Monoclinic Sc6InN7 from first principles

The starting structure is that of ScN (Fm-3m), with 1/7 of the Sc replaced by In in one ordered arrangement.

The geometry is from PBE (Quantum ESPRESSO, 80 Ry cutoff) under symmetry constraints. Single-point runs followed with mBJ (VASP). Values from the machine-learned potential MACE-MPA-0 follow a separate relaxation.

Computing times, on virtual CPUs of a shared server
Method | k-points | One run
PBE (Quantum ESPRESSO) | 6×6×4 | 6.7 min on 8 CPUs
mBJ (VASP) | 6×6×4 | not given
MACE-MPA-0 | n/a | under 1 s on 1 CPU
One run is the wall time to compute the 14-atom cell from scratch, at fixed geometry with those k-points, plus any analysis of its bands, orbitals and charges, which differs between methods.

{"space_group": "C2/m (No. 12)", "abc_angstrom": [10.161, 4.534, 7.182], "angles": [90, 98.1, 90], "sites": [["N", "2a", 0, 0, 0], ["N", "4i", 0.7231, 0, 0.1468], ["N", "4i", 0.4268, 0, 0.2959], ["N", "4i", 0.1426, 0, 0.4245], ["Sc", "4i", 0.2147, 0, 0.1442], ["Sc", "4i", 0.0712, 0, 0.7134], ["Sc", "4i", 0.3572, 0, 0.5706], ["In", "2b", 0, 0.5, 0]]}

Sc has 6 N at 2.19 to 2.29 Å; In has 6 N at 2.27 to 2.36 Å.

Band gap (eV): PBE gives 0.63, mBJ gives 1.55
Formation energy (eV/atom): PBE gives −1.595, MACE-MPA-0 gives −1.641
Volume per atom (Å³): PBE gives 11.70, MACE-MPA-0 gives 11.65
Bulk modulus (GPa): MACE-MPA-0 gives 186

In PBE the gap is indirect; the valence edge is mainly N p; the conduction edge is mainly Sc d.

At 0 K, MACE-MPA-0 finds no imaginary vibration in a supercell of 56 atoms.